Relaxed structures: Cs2PbF6

Hydrostatic pressure was applied to Cs2PbF6. The atoms and the lattice relaxed at each pressure.

Cs2PbF6 (Fm-3m), unstable to distortion according to a learned potential, relaxed in r2SCAN (VASP):
{"group": "Fm-3m", "cell": {"a": 9.218}, "sites": [["Cs", "8c", 0.25, 0.25, 0.25], ["F", "24e", 0, 0, 0.2258], ["Pb", "4a", 0, 0, 0]]}

Cs2PbF6 (Fm-3m), at 0.5 GPa, relaxed in r2SCAN (VASP):
{"group": "Fm-3m", "cell": {"a": 9.126}, "sites": [["Cs", "8c", 0.25, 0.25, 0.25], ["F", "24e", 0, 0, 0.2279], ["Pb", "4a", 0, 0, 0]]}

Cs2PbF6 (Fm-3m), at 0.5 GPa, relaxed in PBE (GPAW):
{"group": "Fm-3m", "cell": {"a": 9.362}, "sites": [["Cs", "8c", 0.25, 0.25, 0.25], ["F", "24e", 0, 0, 0.2239], ["Pb", "4a", 0, 0, 0]]}

Cs2PbF6 (Fm-3m), at 1 GPa, relaxed in r2SCAN (VASP):
{"group": "Fm-3m", "cell": {"a": 9.048}, "sites": [["Cs", "8c", 0.25, 0.25, 0.25], ["F", "24e", 0, 0, 0.2298], ["Pb", "4a", 0, 0, 0]]}

Cs2PbF6 (Fm-3m), at 1 GPa, relaxed in PBE (GPAW):
{"group": "Fm-3m", "cell": {"a": 9.262}, "sites": [["Cs", "8c", 0.25, 0.25, 0.25], ["F", "24e", 0, 0, 0.2262], ["Pb", "4a", 0, 0, 0]]}

Cs2PbF6 (Fm-3m), at 2 GPa, relaxed in r2SCAN (VASP):
{"group": "Fm-3m", "cell": {"a": 8.919}, "sites": [["Cs", "8c", 0.25, 0.25, 0.25], ["F", "24e", 0, 0, 0.2329], ["Pb", "4a", 0, 0, 0]]}

Cs2PbF6 (Fm-3m), at 2 GPa, relaxed in PBE (GPAW):
{"group": "Fm-3m", "cell": {"a": 9.102}, "sites": [["Cs", "8c", 0.25, 0.25, 0.25], ["F", "24e", 0, 0, 0.2298], ["Pb", "4a", 0, 0, 0]]}
